Relaxed structures: Si3N4

Biaxial strain was applied to Si3N4 in the (111) plane. Positive strain is tensile. The atoms and the rest of the lattice relaxed, so that the only stress is the imposed one.

Si3N4 (Fd-3m), relaxed in sX-LDA (VASP):
{"group": "Fd-3m", "origin": 2, "cell": {"a": 7.63}, "sites": [["N", "32e", 0.0075, 0.0075, 0.7425], ["Si", "8a", 0.125, 0.125, 0.125], ["Si", "16d", 0, 0, 0.5]]}

Si3N4 (Fd-3m), +1% biaxial strain in the (111) plane, relaxed in HSE06 (our DFT code):
{"group": "R-3m", "cell": {"a": 5.507, "c": 13.326}, "sites": [["N", "6c", 0, 0, 0.2426], ["N", "18h", 0.0202, 0.5101, 0.7526], ["Si", "3a", 0, 0, 0], ["Si", "6c", 0, 0, 0.3754], ["Si", "9d", 0, 0.5, 0.5]]}

Si3N4 (Fd-3m), +1% biaxial strain in the (111) plane, relaxed in PBEsol (our DFT code):
{"group": "R-3m", "cell": {"a": 5.53, "c": 13.382}, "sites": [["N", "6c", 0, 0, 0.2426], ["N", "18h", 0.0202, 0.5101, 0.7526], ["Si", "3a", 0, 0, 0], ["Si", "6c", 0, 0, 0.3754], ["Si", "9d", 0, 0.5, 0.5]]}

Si3N4 (Fd-3m), +1% biaxial strain in the (111) plane, relaxed in r2SCAN (our DFT code):
{"group": "R-3m", "cell": {"a": 5.521, "c": 13.362}, "sites": [["N", "6c", 0, 0, 0.2426], ["N", "18h", 0.0202, 0.5101, 0.7526], ["Si", "3a", 0, 0, 0], ["Si", "6c", 0, 0, 0.3753], ["Si", "9d", 0, 0.5, 0.5]]}

Si3N4 (Fd-3m), +1% biaxial strain in the (111) plane, relaxed in sX-LDA (VASP):
{"group": "R-3m", "cell": {"a": 5.449, "c": 13.187}, "sites": [["N", "6c", 0, 0, 0.2425], ["N", "18h", 0.0203, 0.5102, 0.7526], ["Si", "3a", 0, 0, 0], ["Si", "6c", 0, 0, 0.3753], ["Si", "9d", 0, 0.5, 0.5]]}

Si3N4 (Fd-3m), +2% biaxial strain in the (111) plane, relaxed in HSE06 (our DFT code):
{"group": "R-3m", "cell": {"a": 5.562, "c": 13.298}, "sites": [["N", "6c", 0, 0, 0.2426], ["N", "18h", 0.0206, 0.5103, 0.7527], ["Si", "3a", 0, 0, 0], ["Si", "6c", 0, 0, 0.3757], ["Si", "9d", 0, 0.5, 0.5]]}

Si3N4 (Fd-3m), +2% biaxial strain in the (111) plane, relaxed in PBEsol (our DFT code):
{"group": "R-3m", "cell": {"a": 5.585, "c": 13.353}, "sites": [["N", "6c", 0, 0, 0.2426], ["N", "18h", 0.0206, 0.5103, 0.7527], ["Si", "3a", 0, 0, 0], ["Si", "6c", 0, 0, 0.3757], ["Si", "9d", 0, 0.5, 0.5]]}

Si3N4 (Fd-3m), +2% biaxial strain in the (111) plane, relaxed in r2SCAN (our DFT code):
{"group": "R-3m", "cell": {"a": 5.575, "c": 13.337}, "sites": [["N", "6c", 0, 0, 0.2427], ["N", "18h", 0.0206, 0.5103, 0.7527], ["Si", "3a", 0, 0, 0], ["Si", "6c", 0, 0, 0.3756], ["Si", "9d", 0, 0.5, 0.5]]}

Si3N4 (Fd-3m), +2% biaxial strain in the (111) plane, relaxed in sX-LDA (VASP):
{"group": "R-3m", "cell": {"a": 5.503, "c": 13.16}, "sites": [["N", "6c", 0, 0, 0.2425], ["N", "18h", 0.0208, 0.5104, 0.7527], ["Si", "3a", 0, 0, 0], ["Si", "6c", 0, 0, 0.3756], ["Si", "9d", 0, 0.5, 0.5]]}

Si3N4 (Fd-3m), +3% biaxial strain in the (111) plane, relaxed in AM05 (VASP):
{"group": "R-3m", "cell": {"a": 5.637, "c": 13.318}, "sites": [["N", "6c", 0, 0, 0.2426], ["N", "18h", 0.0209, 0.5105, 0.7528], ["Si", "3a", 0, 0, 0], ["Si", "6c", 0, 0, 0.376], ["Si", "9d", 0, 0.5, 0.5]]}

Si3N4 (Fd-3m), +3% biaxial strain in the (111) plane, relaxed in sX-LDA (VASP):
{"group": "R-3m", "cell": {"a": 5.557, "c": 13.133}, "sites": [["N", "6c", 0, 0, 0.2426], ["N", "18h", 0.0212, 0.5106, 0.7528], ["Si", "3a", 0, 0, 0], ["Si", "6c", 0, 0, 0.3759], ["Si", "9d", 0, 0.5, 0.5]]}

Si3N4 (Fd-3m), +3% biaxial strain in the (111) plane, other dimensions held, relaxed in sX-LDA (VASP):
{"group": "R-3m", "cell": {"a": 5.557, "c": 13.216}, "sites": [["N", "6c", 0, 0, 0.2425], ["N", "18h", 0.0213, 0.5106, 0.7528], ["Si", "3a", 0, 0, 0], ["Si", "6c", 0, 0, 0.3757], ["Si", "9d", 0, 0.5, 0.5]]}
